Relaxed structures: MnCoB8

Biaxial strain was applied to MnCoB8 in the (001) plane. Positive strain is tensile. Indices refer to the conventional cell of the ordered crystal (P2/m). The atoms and the rest of the lattice relaxed, so that the only stress is the imposed one.

MnCoB8 (P2/m), -1.5% biaxial strain in the (001) plane, spin-polarized, relaxed in PBE (VASP):
{"group": "P2/m", "cell": {"a": 4.543, "b": 2.905, "c": 5.36, "beta": 90.14}, "sites": [["B", "2m", 0.1535, 0, 0.3821], ["B", "2m", 0.2445, 0, 0.6919], ["B", "2n", 0.252, 0.5, 0.1897], ["B", "2n", 0.3493, 0.5, 0.8769], ["Co", "1a", 0, 0, 0], ["Mn", "1h", 0.5, 0.5, 0.5]]}

MnCoB8 (P2/m), +1.5% biaxial strain in the (001) plane, spin-polarized, relaxed in PBE (VASP):
{"group": "P2/m", "cell": {"a": 4.681, "b": 2.993, "c": 5.285, "beta": 90.56}, "sites": [["B", "2m", 0.1532, 0, 0.3771], ["B", "2m", 0.2482, 0, 0.6911], ["B", "2n", 0.2509, 0.5, 0.1864], ["B", "2n", 0.3531, 0.5, 0.8736], ["Co", "1a", 0, 0, 0], ["Mn", "1h", 0.5, 0.5, 0.5]]}

MnCoB8 (P2/m), +3% biaxial strain in the (001) plane, spin-polarized, relaxed in PBE (VASP):
{"group": "P2/m", "cell": {"a": 4.75, "b": 3.037, "c": 5.255, "beta": 90.72}, "sites": [["B", "2m", 0.1532, 0, 0.3752], ["B", "2m", 0.2496, 0, 0.6908], ["B", "2n", 0.2504, 0.5, 0.1849], ["B", "2n", 0.3546, 0.5, 0.8722], ["Co", "1a", 0, 0, 0], ["Mn", "1h", 0.5, 0.5, 0.5]]}

MnCoB8 (P2/m), +3% biaxial strain in the (001) plane, other dimensions held, spin-polarized, relaxed in PBE (VASP):
{"group": "P2/m", "cell": {"a": 4.75, "b": 3.037, "c": 5.318, "beta": 90.38}, "sites": [["B", "2m", 0.1539, 0, 0.3761], ["B", "2m", 0.2477, 0, 0.6903], ["B", "2n", 0.2521, 0.5, 0.1858], ["B", "2n", 0.3527, 0.5, 0.8727], ["Co", "1a", 0, 0, 0], ["Mn", "1h", 0.5, 0.5, 0.5]]}
